Relaxed structures: LaScNi10

One point defect at a time was put into LaScNi10: Ni vacancy (site 1 of 5); Ni vacancy (site 5 of 5); C interstitial. The perfect cell has 24 atoms. Its lattice was held, and the atoms relaxed.

A neutral Ni vacancy (site 1 of 5) in LaScNi10 (Pmmm), 24-atom cell, spin-polarized, relaxed in r2SCAN:
{"group": "Fmmm", "cell": {"a": 7.865, "b": 9.634, "c": 16.787}, "sites": [["La", "8d", 0.25, 0, 0.25], ["Ni", "4a", 0, 0, 0], ["Ni", "8c", 0, 0.25, 0.25], ["Ni", "16j", 0.25, 0.25, 0.1581], ["Ni", "16m", 0, 0.1249, 0.3816], ["Ni", "16m", 0, 0.1278, 0.1184], ["Ni", "16n", 0.244, 0, 0.425], ["Sc", "8e", 0.25, 0.25, 0]]}

A neutral Ni vacancy (site 1 of 5) in LaScNi10 (Pmmm), 24-atom cell, spin-polarized, relaxed in PBEsol:
{"group": "Fmmm", "cell": {"a": 7.839, "b": 9.564, "c": 16.663}, "sites": [["La", "8d", 0.25, 0, 0.25], ["Ni", "4a", 0, 0, 0], ["Ni", "8c", 0, 0.25, 0.25], ["Ni", "16j", 0.25, 0.25, 0.1582], ["Ni", "16m", 0, 0.1251, 0.3823], ["Ni", "16m", 0, 0.1268, 0.1195], ["Ni", "16n", 0.2443, 0, 0.4249], ["Sc", "8e", 0.25, 0.25, 0]]}

A neutral Ni vacancy (site 5 of 5) in LaScNi10 (Pmmm), 24-atom cell, spin-polarized, relaxed in r2SCAN:
23
Lattice="3.9324 4.8171 0 3.9324 -4.8171 0 3.9324 0 -8.3936" pbc="T T T"
Ni 5.899 -2.413 -8.379
La 3.954 0.012 -8.383
La 7.843 0.012 -8.383
Ni 7.905 -2.445 -6.843
Ni 7.824 2.372 -6.843
Ni 5.899 -3.63 -6.217
Ni 5.899 -1.299 -6.164
Ni 5.899 3.546 -6.227
Ni 3.954 -0.013 -5.525
Ni 7.843 -0.013 -5.525
Sc 3.973 -2.399 -4.175
Sc 7.824 -2.399 -4.175
Ni 5.899 0.022 -4.237
Ni 5.899 4.781 -4.207
Ni 3.929 0.025 -2.895
Ni 7.868 0.025 -2.895
Ni 5.899 -3.572 -2.188
Ni 5.899 -1.201 -2.213
Ni 5.899 1.252 -2.209
Ni 5.899 3.605 -2.174
Ni 3.929 -2.395 -1.507
Ni 3.936 2.422 -1.507
Ni 5.899 -2.337 -0.025

A neutral Ni vacancy (site 5 of 5) in LaScNi10 (Pmmm), 24-atom cell, spin-polarized, relaxed in PBEsol:
23
Lattice="3.9193 4.7821 0 3.9193 -4.7821 0 3.9193 0 -8.3316" pbc="T T T"
Ni 5.879 -2.393 -8.313
La 3.942 0.008 -8.321
La 7.816 0.008 -8.321
Ni 7.874 -2.429 -6.804
Ni 7.803 2.353 -6.804
Ni 5.879 -3.617 -6.186
Ni 5.879 3.499 -6.165
Ni 5.879 -1.283 -6.121
Ni 3.938 -0.018 -5.495
Ni 7.82 -0.018 -5.495
Ni 5.879 0.072 -4.221
Ni 5.879 4.748 -4.174
Sc 3.958 -2.383 -4.146
Sc 7.799 -2.383 -4.146
Ni 3.92 0.026 -2.876
Ni 7.838 0.026 -2.876
Ni 5.879 -3.552 -2.164
Ni 5.879 -1.19 -2.208
Ni 5.879 1.237 -2.169
Ni 5.879 3.584 -2.146
Ni 3.919 -2.379 -1.484
Ni 3.92 2.403 -1.484
Ni 5.879 -2.316 -0.022

A neutral C interstitial in LaScNi10 (Pmmm), 24-atom cell, spin-polarized, relaxed in r2SCAN:
25
Lattice="3.9324 4.8171 0 3.9324 -4.8171 0 3.9324 0 -8.3936" pbc="T T T"
Ni 6.01 -2.398 -8.378
La 7.916 -0.004 -8.314
La 4.113 0.115 -8.343
Ni 5.913 2.411 -8.293
Ni 7.902 2.429 -6.97
Ni 7.891 -2.424 -6.743
Ni 5.89 -3.606 -6.192
Ni 5.906 -1.246 -6.238
Ni 5.939 3.583 -6.197
Ni 5.941 1.189 -6.139
Ni 3.956 0.035 -5.513
Ni 7.882 -0.095 -5.445
Sc 7.541 2.337 -4.373
Ni 2.012 -0.033 -4.19
Ni 5.896 -0.285 -4.117
Sc 3.957 2.402 -4.095
C 5.116 -1.659 -2.999
Ni 7.92 0.129 -2.893
Ni 3.957 -0.038 -2.809
Ni 5.95 -3.36 -2.362
Ni 5.933 1.341 -2.208
Ni 1.923 -1.13 -2.119
Ni 6.169 -0.985 -1.781
Ni 3.962 -2.303 -1.632
Ni 4.007 2.37 -1.343

A neutral C interstitial in LaScNi10 (Pmmm), 24-atom cell, spin-polarized, relaxed in PBEsol:
25
Lattice="3.9193 4.7821 0 3.9193 -4.7821 0 3.9193 0 -8.3316" pbc="T T T"
Ni 6.008 -2.397 -8.323
La 4.099 0.108 -8.275
La 7.888 -0.02 -8.246
Ni 5.871 2.362 -8.24
Ni 7.873 2.405 -6.95
Ni 7.866 -2.411 -6.677
Ni 5.88 -1.234 -6.208
Ni 5.925 3.564 -6.17
Ni 5.864 -3.579 -6.148
Ni 5.929 1.181 -6.086
Ni 3.943 0.044 -5.469
Ni 7.857 -0.104 -5.412
Sc 7.521 2.334 -4.356
Ni 2.005 -0.034 -4.156
Ni 5.881 -0.308 -4.085
Sc 3.965 2.395 -4.056
C 5.102 -1.644 -2.968
Ni 7.89 0.159 -2.874
Ni 3.943 -0.046 -2.783
Ni 5.938 -3.319 -2.351
Ni 5.901 1.344 -2.218
Ni 1.901 -1.102 -2.08
Ni 6.155 -0.959 -1.743
Ni 3.939 -2.291 -1.629
Ni 3.99 2.337 -1.3
